Crystal record: V4Se3S5 (Cm)

V4Se3S5 was modelled from TaSe2 (R-3m) by replacing Ta by V, then replacing 62.5% of the Se by S in an ordered pattern.

We optimised the atoms and lattice with plane-wave r2SCAN+D3(BJ) in our DFT code, keeping the symmetry. For comparison we relaxed it with the hybrid HSE06+D3(BJ) (our DFT code).

Computing times, on virtual CPUs of a shared AMD EPYC server
Method | k-points | One run
r2SCAN+D3(BJ) (our DFT code) | 5×5×5 | 4 min on 1 CPU
r2SCAN+D3(BJ)-ATM (our DFT code) | 5×5×5 | 92 s on 2 CPUs
HISS (our DFT code) | 3×3×3 | 4.2 min on 2 CPUs
HSE06+D3(BJ) (our DFT code) | 5×5×5 | 3.5 min on 12 CPUs
PBEsol+DMFT (w2dynamics) | 6×6×6 | not given
One run is the wall time to compute the 12-atom cell from scratch, at fixed geometry with those k-points, plus any analysis of its bands, orbitals and charges, which differs between methods. DMFT's k-points and times are for primitive cells, which can have fewer atoms, and one run covers its bands and all the iterations of its loop.

r2SCAN+D3(BJ) tends to overstate a metal's moments. The formation energy's elemental references include the S8 molecule. HSE06+D3(BJ) (our DFT code): In tests on layered crystals, this functional made a layer's own lattice about 1% too small, and put the layers about 3% too close. HSE06+D3(BJ) tends to make a metal's bands too wide and its moments too large, so a GGA is often nearer to measurement. Bulk V4Se3S5 was computed with parallel spins. At its relaxed geometry under rVV10, the lower of two antiparallel starts ends within 15 meV per magnetic atom, so the true order is left open. That test may not hold for r2SCAN+D3(BJ), which finds much larger moments.

data_V4Se3S5
_symmetry_space_group_name_H-M 'Cm'
_symmetry_Int_Tables_number 8
_cell_length_a 11.44
_cell_length_b 6.575
_cell_length_c 7.197
_cell_angle_alpha 90
_cell_angle_beta 122.95
_cell_angle_gamma 90
loop_
_atom_site_label
_atom_site_fract_x
_atom_site_fract_y
_atom_site_fract_z
S1 0.4927 0.2522 0.2259
Se1 0.758 0 0.2623
S2 0.2527 0 0.2491
S3 0.0035 0.2522 0.7655
Se2 0.2444 0 0.737
Se3 0.7494 0 0.7536
V1 0.2436 0.236 0.0021
V2 0.0124 0 0.0013
V3 0.5034 0 0.0098

Method | Formation energy (eV/atom) | Spin moment per atom (μB) | Volume per atom (Å³)
r2SCAN+D3(BJ) | −0.995 | 0.34 | 18.93
HSE06+D3(BJ) | −1.002 | 0.35 | 18.03

It has no band gap in r2SCAN+D3(BJ), and the states at the Fermi level are mainly V d. It has none in HSE06+D3(BJ) either. Local-orbital LDA in the program CP2K disagrees on the spin moment per atom, giving 0.00 μB. VdW-DF2 in the program VASP disagrees on the volume per atom, giving 21.64 Å³. The hybrid HSE06+D3(BJ) in the program VASP has no result, as it failed a test of convergence. Dynamical mean-field theory (PBEsol+DMFT in w2dynamics; U = 4.9 eV and J = 0.64 eV on V d; a static U of 3 eV on S p and 3 eV on Se p) describes the paramagnet at 600 K. Such results depend on U and J, and some true Mott insulators stay metals. The paramagnet is a Fermi liquid. It has a mass enhancement of 1.5 and no large unscreened d moment.

At 0 K, r2SCAN+D3(BJ) finds no imaginary vibration at the zone centre. Its r2SCAN+D3(BJ) energy of mixing from VSe2 and VS2 in the R-3m structure is −4 meV/atom.